Relaxed structures: RuRh2Al3

In RuRh2Al3, every Ru atom was replaced by Mo or Ir. Each began in the structure of RuRh2Al3, and the atoms and the lattice relaxed within its symmetry.

RuRh2Al3 (P4/mmm), relaxed in AM05+SOC (VASP):
{"group": "P4/mmm", "cell": {"a": 2.97, "c": 8.905}, "sites": [["Al", "1d", 0.5, 0.5, 0.5], ["Al", "2h", 0.5, 0.5, 0.1615], ["Rh", "2g", 0, 0, 0.3346], ["Ru", "1a", 0, 0, 0]]}

RuRh2Al3 (P4/mmm), relaxed in MS-PBEl (VASP):
{"group": "P4/mmm", "cell": {"a": 2.985, "c": 8.936}, "sites": [["Al", "1d", 0.5, 0.5, 0.5], ["Al", "2h", 0.5, 0.5, 0.1611], ["Rh", "2g", 0, 0, 0.3343], ["Ru", "1a", 0, 0, 0]]}

RuRh2Al3 (P4/mmm), relaxed in TPSS (VASP):
{"group": "P4/mmm", "cell": {"a": 2.991, "c": 8.949}, "sites": [["Al", "1d", 0.5, 0.5, 0.5], ["Al", "2h", 0.5, 0.5, 0.161], ["Rh", "2g", 0, 0, 0.3345], ["Ru", "1a", 0, 0, 0]]}

MoRh2Al3 (P4/mmm), unstable to distortion according to a learned potential, relaxed in LDA (SIESTA):
{"group": "P4/mmm", "cell": {"a": 2.925, "c": 9.454}, "sites": [["Al", "1d", 0.5, 0.5, 0.5], ["Al", "2h", 0.5, 0.5, 0.1853], ["Mo", "1a", 0, 0, 0], ["Rh", "2g", 0, 0, 0.3419]]}

IrRh2Al3 (P4/mmm), relaxed in AM05+SOC (VASP):
{"group": "P4/mmm", "cell": {"a": 2.975, "c": 8.929}, "sites": [["Al", "1d", 0.5, 0.5, 0.5], ["Al", "2h", 0.5, 0.5, 0.1692], ["Ir", "1a", 0, 0, 0], ["Rh", "2g", 0, 0, 0.3341]]}

IrRh2Al3 (P4/mmm), relaxed in MS-PBEl (VASP):
{"group": "P4/mmm", "cell": {"a": 2.985, "c": 8.964}, "sites": [["Al", "1d", 0.5, 0.5, 0.5], ["Al", "2h", 0.5, 0.5, 0.1685], ["Ir", "1a", 0, 0, 0], ["Rh", "2g", 0, 0, 0.3338]]}

IrRh2Al3 (P4/mmm), relaxed in TPSS (VASP):
{"group": "P4/mmm", "cell": {"a": 2.992, "c": 8.987}, "sites": [["Al", "1d", 0.5, 0.5, 0.5], ["Al", "2h", 0.5, 0.5, 0.1691], ["Ir", "1a", 0, 0, 0], ["Rh", "2g", 0, 0, 0.3341]]}

IrRh2Al3 (P4/mmm), relaxed in LDA (SIESTA):
{"group": "P4/mmm", "cell": {"a": 2.959, "c": 8.889}, "sites": [["Al", "1d", 0.5, 0.5, 0.5], ["Al", "2h", 0.5, 0.5, 0.1695], ["Ir", "1a", 0, 0, 0], ["Rh", "2g", 0, 0, 0.3343]]}
